Relaxed structures: GaPSe4

In GaPSe4, one Se atom in 24 (site 2 of 4) was replaced by S or Cl. All runs used one cell of 36 atoms, in which the atoms and the lattice relaxed.

GaPSe4 (P-1), relaxed in rVV10:
{"group": "P-1", "cell": {"a": 6.17, "b": 6.334, "c": 10.357, "alpha": 83.75, "beta": 72.74, "gamma": 61.02}, "sites": [["Ga", "2i", 0.3283, 0.751, 0.2499], ["P", "2i", 0.1727, 0.2495, 0.75], ["Se", "2i", 0.0708, 0.1744, 0.5722], ["Se", "2i", 0.1812, 0.6749, 0.0722], ["Se", "2i", 0.2689, 0.5573, 0.7004], ["Se", "2i", 0.4745, 0.059, 0.2003]]}

GaPSe4 (started in P-1), relaxed in r2SCAN+D3(BJ):
{"group": "C2/c", "cell": {"a": 11.072, "b": 6.045, "c": 11.116, "beta": 115.61}, "sites": [["Ga", "4e", 0, 0.4303, 0.25], ["P", "4e", 0, 0.0691, 0.75], ["Se", "8f", 0.0468, 0.2965, 0.922], ["Se", "8f", 0.1728, 0.1565, 0.2957]]}

GaPSe4 (started in P-1), relaxed in HSE06+D3(BJ):
{"group": "C2/c", "cell": {"a": 10.779, "b": 5.997, "c": 10.728, "beta": 115.31}, "sites": [["Ga", "4e", 0, 0.0579, 0.25], ["P", "4e", 0, 0.4432, 0.75], ["Se", "8f", 0.0464, 0.2166, 0.9273], ["Se", "8f", 0.1777, 0.3327, 0.3013]]}

S substituting for Se (site 2 of 4) in GaPSe4 (P-1), 1 in 24, relaxed in rVV10:
36
Lattice="-9.2641 5.3978 -0.0853 -9.2072 -5.6329 0.0572 -0.0138 -4.9587 10.0017" pbc="T T T"
Se -11.915 1.648 0.647
Se -8.918 -3.782 0.73
Se -5.769 1.705 0.754
Se -14.728 -0.388 1.931
Se -8.56 -0.345 2.047
Se -2.388 -0.272 2.149
Ga -7.165 -4.05 2.436
P -13.356 1.362 2.385
Ga -10.273 1.385 2.454
P -7.196 1.411 2.498
Ga -13.324 -4.198 2.615
P -10.251 -4.111 2.552
Se -5.486 -2.296 2.87
Se -8.605 3.143 2.9
Se -11.674 -2.408 3.019
Se -11.992 1.105 4.188
Se -8.776 -4.353 4.263
Se -5.829 1.12 4.287
Se -6.517 -6.25 5.693
Se -9.6 -0.773 5.701
S -12.725 -6.382 5.945
Se -9.91 -8.331 6.975
Se -12.979 -2.863 6.995
Se -6.801 -2.799 7.066
Ga -8.239 -6.567 7.421
Ga -11.311 -1.099 7.441
P -11.329 -6.636 7.481
P -5.14 -6.539 7.484
P -8.215 -1.069 7.482
Ga -5.135 -1.056 7.557
Se -9.97 -4.852 7.839
Se -3.776 -4.785 7.946
Se -16.045 -4.954 7.999
Se -6.581 -6.83 9.221
Se -9.641 -1.392 9.225
Se -12.616 -6.987 9.328

S substituting for Se (site 2 of 4) in GaPSe4 (P-1), 1 in 24, relaxed in r2SCAN+D3(BJ):
36
Lattice="-9.0872 5.4354 0.0011 -9.0074 -5.6311 -0.0106 -0.0146 -4.8351 9.9981" pbc="T T T"
Se -8.785 -3.752 0.757
Se -11.796 1.745 0.755
Se -5.758 1.79 0.798
Se -14.52 -0.278 2.006
Se -8.494 -0.226 2.034
Se -2.449 -0.178 2.109
Ga -13.134 -4.138 2.535
P -10.123 -4.081 2.509
Ga -7.102 -4.033 2.455
P -13.179 1.431 2.47
Ga -10.158 1.457 2.493
P -7.145 1.474 2.509
Se -5.468 -2.322 2.917
Se -11.51 -2.412 2.98
Se -8.519 3.162 2.955
Se -8.716 -4.358 4.208
Se -11.817 1.149 4.21
Se -5.793 1.167 4.246
Se -6.302 -6.148 5.74
Se -9.345 -0.642 5.769
S -12.342 -6.225 5.941
Se -9.616 -8.175 6.967
Se -12.638 -2.693 7.024
Se -6.577 -2.619 7.025
Ga -7.975 -6.471 7.443
P -11 -6.515 7.479
P -4.94 -6.452 7.475
Ga -10.999 -0.983 7.487
P -7.968 -0.947 7.49
Ga -4.95 -0.926 7.554
Se -9.653 -4.799 7.903
Se -15.629 -4.873 7.955
Se -3.592 -4.751 7.956
Se -6.333 -6.772 9.181
Se -9.342 -1.287 9.208
Se -12.301 -6.871 9.252

S substituting for Se (site 2 of 4) in GaPSe4 (P-1), 1 in 24, relaxed in HSE06+D3(BJ):
36
Lattice="-9.0173 5.2989 0.0163 -8.9396 -5.4915 -0.0249 -0.0155 -4.6885 9.6585" pbc="T T T"
Se -8.789 -3.636 0.671
Se -11.782 1.729 0.687
Se -5.779 1.772 0.722
Se -14.466 -0.298 1.892
Se -8.486 -0.243 1.906
Se -2.489 -0.202 1.996
Ga -13.098 -4.034 2.444
P -10.111 -3.979 2.418
Ga -7.112 -3.93 2.363
P -13.143 1.397 2.399
Ga -10.144 1.424 2.414
P -7.156 1.443 2.423
Se -11.479 -2.322 2.928
Se -5.485 -2.236 2.878
Se -8.512 3.116 2.914
Se -8.719 -4.269 4.11
Se -11.792 1.101 4.129
Se -5.824 1.122 4.159
Se -6.185 -5.95 5.491
Se -9.209 -0.582 5.526
S -12.176 -6.023 5.68
Se -9.486 -7.977 6.668
Se -12.486 -2.632 6.736
Se -6.468 -2.554 6.722
P -10.85 -6.331 7.218
Ga -7.851 -6.289 7.188
P -4.838 -6.271 7.219
Ga -10.853 -0.938 7.242
P -7.843 -0.902 7.238
Ga -4.85 -0.877 7.296
Se -15.457 -4.703 7.733
Se -9.521 -4.631 7.693
Se -3.507 -4.586 7.744
Se -6.215 -6.61 8.919
Se -12.143 -6.698 8.979
Se -9.197 -1.261 8.952
